Crystal record: BiAsS4 (I41/a)

BiAsS4 was derived from BiAsO4 (I41/a) by replacing O by S.

How was it computed?
VASP relaxed the cell in PBEsol, with PBE PAW potentials (S, As, Bi_d), a 520 eV cutoff, Gaussian smearing of 0.1 eV. That geometry also served for the hybrid HSE06@PBE (GPAW). A copy was also relaxed with the machine-learned potential SevenNet-l3i5.

Computing times, on virtual CPUs of a shared server
Method | k-points | One run
PBEsol (VASP) | 6×6×6 | not given
HSE06@PBE (GPAW) | 3×3×3 | 3.7 min on 6 CPUs
SevenNet-l3i5 | n/a | under 1 s on 1 CPU
One run is the wall time to compute the 12-atom cell from scratch, at fixed geometry with those k-points, plus any analysis of its bands, orbitals and charges, which differs between methods.

A machine-learned potential finds that this structure, once disturbed, distorts and gains at least 48 meV per atom. The HSE06@PBE k-mesh misses a band edge, which was reached by a step of 0.27 eV along the PBEsol bands. Spin-orbit coupling is left out of the properties listed below, though the crystal holds Bi. The formation energy's elemental references include the S8 molecule.

Where are the atoms?
{"space_group": "I41/a (No. 88, origin choice 1)", "abc_angstrom": [6.086, 6.086, 14.493], "angles": [90, 90, 90], "sites": [["S", "16f", 0.2504, 0.3313, 0.1647], ["As", "4a", 0, 0, 0], ["Bi", "4b", 0, 0, 0.5]]}

Bi has 8 S at 2.81 to 3.01 Å; As has 4 S at 2.22 Å.

What does the calculation predict?
Property | PBEsol | HSE06@PBE | SevenNet-l3i5
Band gap (eV) | 0.19 | 0.92 | n/a
Formation energy (eV/atom) | −0.015 | n/a | −0.013
Volume per atom (Å³) | 22.37 | n/a | 23.31
Bulk modulus (GPa) | n/a | n/a | 47

What is known of its stability?
At 0 K, SevenNet-l3i5 finds a vibration that is very soft or unstable.